Relaxed structures: Ta3AlC2

Hydrostatic pressure was applied to Ta3AlC2. The atoms and the lattice relaxed at each pressure.

Ta3AlC2 (P63/mmc), relaxed in TM (VASP):
{"group": "P6_3/mmc", "cell": {"a": 3.079, "c": 19.161}, "sites": [["Al", "2b", 0, 0, 0.25], ["C", "4f", "1/3", "2/3", 0.5683], ["Ta", "2a", 0, 0, 0], ["Ta", "4f", "1/3", "2/3", 0.1341]]}

Ta3AlC2 (P63/mmc), at 4 GPa, relaxed in r2SCAN (our DFT code):
{"group": "P6_3/mmc", "cell": {"a": 3.071, "c": 19.086}, "sites": [["Al", "2b", 0, 0, 0.25], ["C", "4f", "1/3", "2/3", 0.5684], ["Ta", "2a", 0, 0, 0], ["Ta", "4f", "1/3", "2/3", 0.1347]]}

Ta3AlC2 (P63/mmc), at 4 GPa, relaxed in PBEsol (our DFT code):
{"group": "P6_3/mmc", "cell": {"a": 3.059, "c": 18.999}, "sites": [["Al", "2b", 0, 0, 0.25], ["C", "4f", "1/3", "2/3", 0.5686], ["Ta", "2a", 0, 0, 0], ["Ta", "4f", "1/3", "2/3", 0.1345]]}

Ta3AlC2 (P63/mmc), at 4 GPa, relaxed in TM (VASP):
{"group": "P6_3/mmc", "cell": {"a": 3.063, "c": 19.047}, "sites": [["Al", "2b", 0, 0, 0.25], ["C", "4f", "1/3", "2/3", 0.5686], ["Ta", "2a", 0, 0, 0], ["Ta", "4f", "1/3", "2/3", 0.1347]]}

Ta3AlC2 (P63/mmc), at 8 GPa, relaxed in r2SCAN (our DFT code):
{"group": "P6_3/mmc", "cell": {"a": 3.057, "c": 18.978}, "sites": [["Al", "2b", 0, 0, 0.25], ["C", "4f", "1/3", "2/3", 0.5686], ["Ta", "2a", 0, 0, 0], ["Ta", "4f", "1/3", "2/3", 0.1352]]}

Ta3AlC2 (P63/mmc), at 8 GPa, relaxed in PBEsol (our DFT code):
{"group": "P6_3/mmc", "cell": {"a": 3.045, "c": 18.891}, "sites": [["Al", "2b", 0, 0, 0.25], ["C", "4f", "1/3", "2/3", 0.5688], ["Ta", "2a", 0, 0, 0], ["Ta", "4f", "1/3", "2/3", 0.135]]}

Ta3AlC2 (P63/mmc), at 8 GPa, relaxed in TM (VASP):
{"group": "P6_3/mmc", "cell": {"a": 3.049, "c": 18.94}, "sites": [["Al", "2b", 0, 0, 0.25], ["C", "4f", "1/3", "2/3", 0.5688], ["Ta", "2a", 0, 0, 0], ["Ta", "4f", "1/3", "2/3", 0.1352]]}

Ta3AlC2 (P63/mmc), at 16 GPa, relaxed in r2SCAN (our DFT code):
{"group": "P6_3/mmc", "cell": {"a": 3.03, "c": 18.784}, "sites": [["Al", "2b", 0, 0, 0.25], ["C", "4f", "1/3", "2/3", 0.569], ["Ta", "2a", 0, 0, 0], ["Ta", "4f", "1/3", "2/3", 0.136]]}

Ta3AlC2 (P63/mmc), at 16 GPa, relaxed in PBEsol (our DFT code):
{"group": "P6_3/mmc", "cell": {"a": 3.018, "c": 18.698}, "sites": [["Al", "2b", 0, 0, 0.25], ["C", "4f", "1/3", "2/3", 0.5691], ["Ta", "2a", 0, 0, 0], ["Ta", "4f", "1/3", "2/3", 0.1358]]}

Ta3AlC2 (P63/mmc), at 16 GPa, relaxed in TM (VASP):
{"group": "P6_3/mmc", "cell": {"a": 3.022, "c": 18.749}, "sites": [["Al", "2b", 0, 0, 0.25], ["C", "4f", "1/3", "2/3", 0.5691], ["Ta", "2a", 0, 0, 0], ["Ta", "4f", "1/3", "2/3", 0.136]]}

Ta3AlC2 (P63/mmc), at 16 GPa, relaxed in HSE06 (our DFT code):
{"group": "P6_3/mmc", "cell": {"a": 3.025, "c": 18.746}, "sites": [["Al", "2b", 0, 0, 0.25], ["C", "4f", "1/3", "2/3", 0.5688], ["Ta", "2a", 0, 0, 0], ["Ta", "4f", "1/3", "2/3", 0.1358]]}
